YAgTe2 (P-3m1)

YAgTe2 was modelled from YAgSe2 (P-3m1) by replacing Se by Te.

The geometry is from r2SCAN (our DFT code, 500 eV cutoff) under symmetry constraints. Single-point runs followed with RPA@r2SCAN (VASP). Values from the hybrid HSE06 (our DFT code) and PBEsol (our DFT code) follow a separate relaxation.

Computing times, on virtual CPUs of a shared AMD EPYC server
Method | k-points | One run
r2SCAN (our DFT code) | 9×9×5 | 43 s on 1 CPU
PBEsol (our DFT code) | 9×9×5 | 40 s on 1 CPU
r2SCAN+D3(BJ)-ATM (our DFT code) | 9×9×5 | 25 s on 1 CPU
DD-r2SCANH (our DFT code) | 5×5×3 | 40 s on 1 CPU
HSE06 (our DFT code) | 5×5×3 | 43 s on 1 CPU
RPA@r2SCAN (VASP) | n/a | not given
One run is the wall time to compute the 4-atom cell from scratch, at fixed geometry with those k-points, plus any analysis of its bands, orbitals and charges, which differs between methods. One run of DD-r2SCANH (our DFT code) leaves out the run for its permittivity. Semilocal runs correct the energies, forces and stresses of HSE06 (our DFT code) for a coarse k-mesh, and a single run's time leaves them out. The RPA's time for a cell covers about twenty starts of its program, on the primitive cell and several k-meshes, which count as one run.

Spin-orbit coupling is left out of the properties listed below, though the crystal holds Te. The RPA's numerical error is about 5 meV per atom in a crystal with a clear gap and 15 in one without, or at times three times that, so it doesn't resolve smaller differences. The HSE06 k-mesh is coarse, which can put its gap about 0.05 eV off.

Trigonal, P-3m1 (No. 164), with a = 4.357 Å, c = 7.036 Å
Te 2d (1/3, 2/3, 0.244)
Y 1b (0, 0, 1/2)
Ag 1a (0, 0, 0)

At 0 K, r2SCAN finds no imaginary vibration at the zone centre.

Band gap (eV): r2SCAN gives 0.91, HSE06 gives 1.23, PBEsol gives 0.29
Formation energy (eV/atom): r2SCAN gives −1.093, HSE06 gives −1.126, PBEsol gives −0.905, RPA@r2SCAN gives −1.071
Volume per atom (Å³): r2SCAN gives 28.91, HSE06 gives 28.90, PBEsol gives 27.27
Mean static permittivity: r2SCAN gives 23.2
Bulk modulus (GPa): HSE06 gives 49, PBEsol gives 58
Harmonic-mean electron mass (m_e): r2SCAN gives 0.548, HSE06 gives 0.548
Harmonic-mean hole mass (m_e): r2SCAN gives 0.26, HSE06 gives 0.25
Long-wavelength refractive index: r2SCAN gives 3.31

In r2SCAN the gap is indirect; the valence edge is mainly Te p; the conduction edge is mainly Y d.

A sample of this composition has been made, with a cell that fits P-421m (Pöhls et al., 2018).